Relaxed structures: TiCo2

The amount of Zr in TiCo2 was varied, by putting it in place of one Ti atom in cells of 24 and 12 atoms. In each cell the atoms and the lattice relaxed.

Zr substituting for Ti in TiCo2 (Fd-3m), 12.5% Zr, relaxed in r2SCAN (VASP):
{"group": "P-43m", "cell": {"a": 6.613}, "sites": [["Co", "4e", 0.3748, 0.3748, 0.6252], ["Co", "12i", 0.1269, 0.1269, 0.6205], ["Ti", "3c", 0, 0.5, 0.5], ["Ti", "4e", 0.2562, 0.2562, 0.2562], ["Zr", "1a", 0, 0, 0]]}

Zr substituting for Ti in TiCo2 (Fd-3m), 12.5% Zr, relaxed in PBEsol (VASP):
{"group": "P-43m", "cell": {"a": 6.578}, "sites": [["Co", "4e", 0.375, 0.375, 0.625], ["Co", "12i", 0.1269, 0.1269, 0.6207], ["Ti", "3c", 0, 0.5, 0.5], ["Ti", "4e", 0.256, 0.256, 0.256], ["Zr", "1a", 0, 0, 0]]}

Zr substituting for Ti in TiCo2 (Fd-3m), 25% Zr, relaxed in r2SCAN (VASP):
{"group": "P-4m2", "cell": {"a": 4.698, "c": 6.655}, "sites": [["Co", "4j", 0, 0.2536, 0.6213], ["Co", "4k", 0.2558, 0.5, 0.8708], ["Ti", "1c", 0.5, 0.5, 0.5], ["Ti", "2g", 0, 0.5, 0.2629], ["Zr", "1a", 0, 0, 0]]}

Zr substituting for Ti in TiCo2 (Fd-3m), 25% Zr, relaxed in PBEsol (VASP):
{"group": "P-4m2", "cell": {"a": 4.674, "c": 6.616}, "sites": [["Co", "4j", 0, 0.2535, 0.6213], ["Co", "4k", 0.2554, 0.5, 0.8708], ["Ti", "1c", 0.5, 0.5, 0.5], ["Ti", "2g", 0, 0.5, 0.2626], ["Zr", "1a", 0, 0, 0]]}
